Relaxed structures: BaAg2

In BaAg2, a fraction x of the Ag atoms was replaced by Cu. Every composition used one cell of 12 atoms with 8 of these sites, and the atoms and the lattice relaxed.

BaAg2 (started in P6/mmm), relaxed in SOGGA (VASP):
{"group": "Cmmm", "cell": {"a": 4.782, "b": 8.285, "c": 4.207}, "sites": [["Ag", "4i", 0, 0.3333, 0], ["Ba", "2d", 0, 0, 0.5]]}

BaAg2 (started in P6/mmm), relaxed in HSEsol (our DFT code):
{"group": "Cmmm", "cell": {"a": 4.841, "b": 8.388, "c": 4.299}, "sites": [["Ag", "4i", 0, 0.3333, 0], ["Ba", "2d", 0, 0, 0.5]]}

BaAg2 (started in P6/mmm), relaxed in HSE06 (our DFT code):
{"group": "Cmmm", "cell": {"a": 4.926, "b": 8.538, "c": 4.392}, "sites": [["Ag", "4i", 0, 0.3333, 0], ["Ba", "2d", 0, 0, 0.5]]}

Ba4CuAg7 (Fmm2), relaxed in PBEsol (our DFT code):
{"group": "Fmm2", "cell": {"a": 8.563, "b": 9.469, "c": 16.41}, "sites": [["Ag", "4a", 0, 0, 0.1664], ["Ag", "4a", 0, 0, 0.335], ["Ag", "4a", 0, 0, 0.6737], ["Ag", "8c", 0, 0.2394, 0.9133], ["Ag", "8c", 0, 0.247, 0.5825], ["Ba", "8b", 0.25, 0.25, 0.2509], ["Ba", "8d", 0.2498, 0, 0.499], ["Cu", "4a", 0, 0, 0.8334]]}

Ba4CuAg7 (Fmm2), relaxed in HSEsol (our DFT code):
{"group": "Fmm2", "cell": {"a": 8.634, "b": 9.568, "c": 16.588}, "sites": [["Ag", "4a", 0, 0, 0.1664], ["Ag", "4a", 0, 0, 0.3347], ["Ag", "4a", 0, 0, 0.6729], ["Ag", "8c", 0, 0.2404, 0.9137], ["Ag", "8c", 0, 0.2476, 0.5827], ["Ba", "8b", 0.25, 0.25, 0.2508], ["Ba", "8d", 0.2497, 0, 0.4992], ["Cu", "4a", 0, 0, 0.8333]]}

BaCuAg (Amm2), relaxed in r2SCAN (our DFT code):
{"group": "Amm2", "cell": {"a": 4.475, "b": 4.595, "c": 7.964}, "sites": [["Ag", "2a", 0, 0, 0.6667], ["Ba", "2b", 0.5, 0, 0], ["Cu", "2a", 0, 0, 0.3333]]}

BaCuAg (Amm2), relaxed in PBEsol (our DFT code):
{"group": "Amm2", "cell": {"a": 4.363, "b": 4.542, "c": 7.871}, "sites": [["Ag", "2a", 0, 0, 0.6667], ["Ba", "2b", 0.5, 0, 0], ["Cu", "2a", 0, 0, 0.3333]]}

BaCuAg (Amm2), relaxed in SOGGA (VASP):
{"group": "Amm2", "cell": {"a": 4.327, "b": 4.528, "c": 7.847}, "sites": [["Ag", "2b", 0.5, 0, 0.6667], ["Ba", "2a", 0, 0, 0], ["Cu", "2b", 0.5, 0, 0.3333]]}

BaCuAg (Amm2), relaxed in HSEsol (our DFT code):
{"group": "Amm2", "cell": {"a": 4.347, "b": 4.621, "c": 8.009}, "sites": [["Ag", "2b", 0.5, 0, 0.6667], ["Ba", "2a", 0, 0, 0], ["Cu", "2b", 0.5, 0, 0.3333]]}

BaCuAg (Amm2), relaxed in HSE06 (our DFT code):
{"group": "Amm2", "cell": {"a": 4.428, "b": 4.707, "c": 8.16}, "sites": [["Ag", "2b", 0.5, 0, 0.6667], ["Ba", "2a", 0, 0, 0], ["Cu", "2b", 0.5, 0, 0.3333]]}

Ba2Cu3Ag (Cm), relaxed in r2SCAN (our DFT code):
{"group": "Cm", "cell": {"a": 8.947, "b": 9.007, "c": 4.457, "beta": 119.85}, "sites": [["Ag", "2a", 0.3372, 0, 0.3373], ["Ba", "4b", 0.0005, 0.2488, 0.0005], ["Cu", "2a", 0.1488, 0, 0.6488], ["Cu", "2a", 0.183, 0.5, 0.6829], ["Cu", "2a", 0.3299, 0.5, 0.33]]}

Ba2Cu3Ag (Cm), relaxed in PBEsol (our DFT code):
{"group": "Cm", "cell": {"a": 8.827, "b": 8.82, "c": 4.401, "beta": 119.87}, "sites": [["Ag", "2a", 0.3375, 0, 0.3375], ["Ba", "4b", 0.0005, 0.2487, 0.0004], ["Cu", "2a", 0.1501, 0, 0.6501], ["Cu", "2a", 0.182, 0.5, 0.6819], ["Cu", "2a", 0.3296, 0.5, 0.3296]]}

Ba2Cu3Ag (Cm), relaxed in HSEsol (our DFT code):
{"group": "Cm", "cell": {"a": 8.988, "b": 8.819, "c": 4.486, "beta": 119.89}, "sites": [["Ag", "2a", 0.3365, 0, 0.3365], ["Ba", "4b", 0.0003, 0.249, 0.0003], ["Cu", "2a", 0.1524, 0, 0.6525], ["Cu", "2a", 0.1797, 0.5, 0.6796], ["Cu", "2a", 0.3308, 0.5, 0.3308]]}

BaCu2 (Cmmm), relaxed in r2SCAN (our DFT code):
{"group": "Cmmm", "cell": {"a": 4.35, "b": 7.536, "c": 4.494}, "sites": [["Ba", "2d", 0, 0, 0.5], ["Cu", "4i", 0, 0.3332, 0]]}

BaCu2 (Cmmm), relaxed in PBEsol (our DFT code):
{"group": "Cmmm", "cell": {"a": 4.293, "b": 7.44, "c": 4.399}, "sites": [["Ba", "2d", 0, 0, 0.5], ["Cu", "4i", 0, 0.3333, 0]]}

BaCu2 (Cmmm), relaxed in SOGGA (VASP):
{"group": "Cmmm", "cell": {"a": 4.281, "b": 7.423, "c": 4.37}, "sites": [["Ba", "2d", 0, 0, 0.5], ["Cu", "4i", 0, 0.3333, 0]]}

BaCu2 (Cmmm), relaxed in HSEsol (our DFT code):
{"group": "Cmmm", "cell": {"a": 4.384, "b": 7.597, "c": 4.395}, "sites": [["Ba", "2d", 0, 0, 0.5], ["Cu", "4i", 0, 0.3332, 0]]}

BaCu2 (Cmmm), relaxed in HSE06 (our DFT code):
{"group": "Cmmm", "cell": {"a": 4.471, "b": 7.751, "c": 4.462}, "sites": [["Ba", "2d", 0, 0, 0.5], ["Cu", "4i", 0, 0.3333, 0]]}
